Relaxed structures: Mg3PtPd2

The amount of Li in Mg3PtPd2 was varied, by putting it in place of one Pd atom in cells of 54, 24 and 12 atoms. In each cell the atoms and the lattice relaxed.

Mg3PtPd2 (P4/mmm), relaxed in PBEsol:
{"group": "P4/mmm", "cell": {"a": 2.989, "c": 10.36}, "sites": [["Mg", "1a", 0, 0, 0], ["Mg", "2g", 0, 0, 0.3339], ["Pd", "2h", 0.5, 0.5, 0.1658], ["Pt", "1d", 0.5, 0.5, 0.5]]}

Mg3PtPd2 (P4/mmm), relaxed in HSE06:
{"group": "P4/mmm", "cell": {"a": 3.032, "c": 10.231}, "sites": [["Mg", "1a", 0, 0, 0], ["Mg", "2g", 0, 0, 0.3351], ["Pd", "2h", 0.5, 0.5, 0.1661], ["Pt", "1d", 0.5, 0.5, 0.5]]}

Li substituting for Pd in Mg3PtPd2 (P4/mmm), 5.56% Li, relaxed in r2SCAN:
{"group": "P4mm", "cell": {"a": 9.081, "c": 10.243}, "sites": [["Li", "1a", 0, 0, 0.1679], ["Mg", "1b", 0.5, 0.5, 0.0032], ["Mg", "1b", 0.5, 0.5, 0.331], ["Mg", "1b", 0.5, 0.5, 0.6666], ["Mg", "4d", 0.1671, 0.1671, 0.6653], ["Mg", "4d", 0.1693, 0.1693, 0.9946], ["Mg", "4d", 0.1697, 0.1697, 0.3395], ["Mg", "4f", 0.1661, 0.5, 0.001], ["Mg", "4f", 0.1665, 0.5, 0.3333], ["Mg", "4f", 0.167, 0.5, 0.6661], ["Pd", "1a", 0, 0, 0.8337], ["Pd", "4d", 0.3309, 0.3309, 0.1657], ["Pd", "4d", 0.3349, 0.3349, 0.8336], ["Pd", "4e", 0, 0.3283, 0.1658], ["Pd", "4e", 0, 0.3345, 0.8333], ["Pt", "1a", 0, 0, 0.4983], ["Pt", "4d", 0.3351, 0.3351, 0.5008], ["Pt", "4e", 0, 0.335, 0.5008]]}

Li substituting for Pd in Mg3PtPd2 (P4/mmm), 5.56% Li, relaxed in PBEsol:
{"group": "P4mm", "cell": {"a": 8.991, "c": 10.351}, "sites": [["Li", "1a", 0, 0, 0.1677], ["Mg", "1b", 0.5, 0.5, 0.0033], ["Mg", "1b", 0.5, 0.5, 0.3307], ["Mg", "1b", 0.5, 0.5, 0.6668], ["Mg", "4d", 0.1671, 0.1671, 0.6655], ["Mg", "4d", 0.1692, 0.1692, 0.9948], ["Mg", "4d", 0.1696, 0.1696, 0.3391], ["Mg", "4f", 0.1661, 0.5, 0.0009], ["Mg", "4f", 0.1665, 0.5, 0.3332], ["Mg", "4f", 0.167, 0.5, 0.6662], ["Pd", "1a", 0, 0, 0.8339], ["Pd", "4d", 0.3308, 0.3308, 0.1657], ["Pd", "4d", 0.3349, 0.3349, 0.8338], ["Pd", "4e", 0, 0.3287, 0.1658], ["Pd", "4e", 0, 0.3344, 0.8333], ["Pt", "1a", 0, 0, 0.4985], ["Pt", "4d", 0.3351, 0.3351, 0.5006], ["Pt", "4e", 0, 0.3349, 0.5008]]}

Li substituting for Pd in Mg3PtPd2 (P4/mmm), 5.56% Li, relaxed in HSE06:
{"group": "P4mm", "cell": {"a": 9.073, "c": 10.319}, "sites": [["Li", "1a", 0, 0, 0.1684], ["Mg", "1b", 0.5, 0.5, 0.0034], ["Mg", "1b", 0.5, 0.5, 0.3312], ["Mg", "1b", 0.5, 0.5, 0.6663], ["Mg", "4d", 0.167, 0.167, 0.6649], ["Mg", "4d", 0.1694, 0.1694, 0.994], ["Mg", "4d", 0.1697, 0.1697, 0.3403], ["Mg", "4f", 0.1659, 0.5, 0.0012], ["Mg", "4f", 0.1664, 0.5, 0.3336], ["Mg", "4f", 0.1669, 0.5, 0.6657], ["Pd", "1a", 0, 0, 0.8333], ["Pd", "4d", 0.3307, 0.3307, 0.1658], ["Pd", "4d", 0.335, 0.335, 0.8334], ["Pd", "4e", 0, 0.3275, 0.166], ["Pd", "4e", 0, 0.3346, 0.8329], ["Pt", "1a", 0, 0, 0.4987], ["Pt", "4d", 0.3352, 0.3352, 0.5009], ["Pt", "4e", 0, 0.3351, 0.5009]]}

Li substituting for Pd in Mg3PtPd2 (P4/mmm), 12.5% Li, relaxed in r2SCAN:
{"group": "I4mm", "cell": {"a": 6.11, "c": 20.226}, "sites": [["Li", "2a", 0, 0, 0.3338], ["Mg", "8c", 0.2454, 0.2454, 0.9187], ["Mg", "8c", 0.2461, 0.2461, 0.7481], ["Mg", "8c", 0.2496, 0.2496, 0.5832], ["Pd", "2a", 0, 0, 0.1685], ["Pd", "2a", 0, 0, 0.6648], ["Pd", "2a", 0, 0, 0.8328], ["Pd", "4b", 0, 0.5, 0.1664], ["Pd", "4b", 0, 0.5, 0.3327], ["Pt", "2a", 0, 0, 0.0024], ["Pt", "2a", 0, 0, 0.4979], ["Pt", "4b", 0, 0.5, 0.0009]]}

Li substituting for Pd in Mg3PtPd2 (P4/mmm), 12.5% Li, relaxed in PBEsol:
{"group": "I4mm", "cell": {"a": 6.064, "c": 20.319}, "sites": [["Li", "2a", 0, 0, 0.3336], ["Mg", "8c", 0.2457, 0.2457, 0.9183], ["Mg", "8c", 0.2462, 0.2462, 0.7482], ["Mg", "8c", 0.2497, 0.2497, 0.5834], ["Pd", "2a", 0, 0, 0.1684], ["Pd", "2a", 0, 0, 0.6649], ["Pd", "2a", 0, 0, 0.8328], ["Pd", "4b", 0, 0.5, 0.1665], ["Pd", "4b", 0, 0.5, 0.3327], ["Pt", "2a", 0, 0, 0.0022], ["Pt", "2a", 0, 0, 0.4982], ["Pt", "4b", 0, 0.5, 0.0008]]}

Li substituting for Pd in Mg3PtPd2 (P4/mmm), 12.5% Li, relaxed in HSE06:
{"group": "I4mm", "cell": {"a": 6.112, "c": 20.326}, "sites": [["Li", "2a", 0, 0, 0.3338], ["Mg", "8c", 0.2454, 0.2454, 0.9187], ["Mg", "8c", 0.246, 0.246, 0.7481], ["Mg", "8c", 0.2497, 0.2497, 0.5832], ["Pd", "2a", 0, 0, 0.1685], ["Pd", "2a", 0, 0, 0.6645], ["Pd", "2a", 0, 0, 0.8329], ["Pd", "4b", 0, 0.5, 0.1664], ["Pd", "4b", 0, 0.5, 0.3327], ["Pt", "2a", 0, 0, 0.0024], ["Pt", "2a", 0, 0, 0.4981], ["Pt", "4b", 0, 0.5, 0.0008]]}

Li substituting for Pd in Mg3PtPd2 (P4/mmm), 25% Li, relaxed in r2SCAN:
12
Lattice="-3.1464 3.1464 0 -3.1464 -3.1464 0 3.1464 0 9.661" pbc="T T T"
Li -1.573 -1.573 1.633
Pd -1.573 1.573 1.609
Mg -3.146 0 3.301
Mg 0 0 3.301
Pt -1.573 -1.573 4.828
Pt -1.573 1.573 4.856
Mg -3.146 0 6.42
Mg 0 0 6.42
Pd -1.573 -1.573 8.037
Pd -1.573 1.573 8.025
Mg -3.146 0 9.599
Mg 0 0 9.599

Li substituting for Pd in Mg3PtPd2 (P4/mmm), 25% Li, relaxed in PBEsol:
12
Lattice="-3.1232 3.1232 0 -3.1232 -3.1232 0 3.1232 0 9.6963" pbc="T T T"
Li -1.562 -1.562 1.634
Pd -1.562 1.562 1.614
Mg -3.123 0 3.3
Mg 0 0 3.3
Pt -1.562 -1.562 4.852
Pt -1.562 1.562 4.871
Mg -3.123 0 6.452
Mg 0 0 6.452
Pd -1.562 -1.562 8.068
Pd -1.562 1.562 8.054
Mg -3.123 0 9.638
Mg 0 0 9.638

Li substituting for Pd in Mg3PtPd2 (P4/mmm), 25% Li, relaxed in HSE06 (doubtful: it relaxed to a cell whose proportions differ from the given one's by over 8%):
12
Lattice="-3.0577 3.0577 0 -3.0577 -3.0577 0 3.0577 0 10.2792" pbc="T T T"
Li -1.529 -1.529 1.726
Pd -1.529 1.529 1.704
Mg -3.058 0 3.518
Mg 0 0 3.518
Pt -1.529 -1.529 5.154
Pt -1.529 1.529 5.182
Mg -3.058 0 6.841
Mg 0 0 6.841
Pd -1.529 -1.529 8.533
Pd -1.529 1.529 8.542
Mg -3.058 0 10.197
Mg 0 0 10.197
